Relaxed structures: PbCd4S3Te2

In PbCd4S3Te2, every Cd atom was replaced by Zn or Hg. Each began in the structure of PbCd4S3Te2, and the atoms and the lattice relaxed within its symmetry.

PbCd4S3Te2 (I4/mmm), unstable to distortion according to a learned potential, relaxed in r2SCAN (VASP):
{"group": "I4/mmm", "cell": {"a": 4.147, "c": 29.041}, "sites": [["Cd", "4e", 0, 0, 0.1893], ["Cd", "4e", 0, 0, 0.4053], ["Pb", "2a", 0, 0, 0], ["S", "2b", 0, 0, 0.5], ["S", "4e", 0, 0, 0.0983], ["Te", "4e", 0, 0, 0.3033]]}

PbCd4S3Te2 (I4/mmm), unstable to distortion according to a learned potential, relaxed in PBEsol (VASP):
{"group": "I4/mmm", "cell": {"a": 4.092, "c": 28.695}, "sites": [["Cd", "4e", 0, 0, 0.1902], ["Cd", "4e", 0, 0, 0.4051], ["Pb", "2a", 0, 0, 0], ["S", "2b", 0, 0, 0.5], ["S", "4e", 0, 0, 0.0985], ["Te", "4e", 0, 0, 0.3024]]}

PbZn4S3Te2 (I4/mmm), unstable to distortion according to a learned potential, relaxed in PBEsol (VASP):
{"group": "I4/mmm", "cell": {"a": 3.92, "c": 27.12}, "sites": [["Pb", "2a", 0, 0, 0], ["S", "2b", 0, 0, 0.5], ["S", "4e", 0, 0, 0.1015], ["Te", "4e", 0, 0, 0.3026], ["Zn", "4e", 0, 0, 0.1901], ["Zn", "4e", 0, 0, 0.4033]]}

PbHg4S3Te2 (I4/mmm), unstable to distortion according to a learned potential, relaxed in PBEsol (VASP):
{"group": "I4/mmm", "cell": {"a": 4.118, "c": 28.615}, "sites": [["Hg", "4e", 0, 0, 0.1931], ["Hg", "4e", 0, 0, 0.4049], ["Pb", "2a", 0, 0, 0], ["S", "2b", 0, 0, 0.5], ["S", "4e", 0, 0, 0.0976], ["Te", "4e", 0, 0, 0.3035]]}

PbZn4S3Te2 (I4/mmm), held on the lattice of PbCd4S3Te2, relaxed in r2SCAN (VASP) (doubtful: the result may have an error that comes from the set-up or the analysis):
{"group": "I4/mmm", "cell": {"a": 4.147, "c": 29.034}, "sites": [["Pb", "2a", 0, 0, 0], ["S", "2b", 0, 0, 0.5], ["S", "4e", 0, 0, 0.0944], ["Te", "4e", 0, 0, 0.3157], ["Zn", "4e", 0, 0, 0.1737], ["Zn", "4e", 0, 0, 0.4089]]}

PbZn4S3Te2 (I4/mmm), held on the lattice of PbCd4S3Te2, relaxed in PBEsol (VASP) (doubtful: the result may have an error that comes from the set-up or the analysis):
{"group": "I4/mmm", "cell": {"a": 4.092, "c": 28.695}, "sites": [["Pb", "2a", 0, 0, 0], ["S", "2b", 0, 0, 0.5], ["S", "4e", 0, 0, 0.0956], ["Te", "4e", 0, 0, 0.3131], ["Zn", "4e", 0, 0, 0.1765], ["Zn", "4e", 0, 0, 0.4081]]}
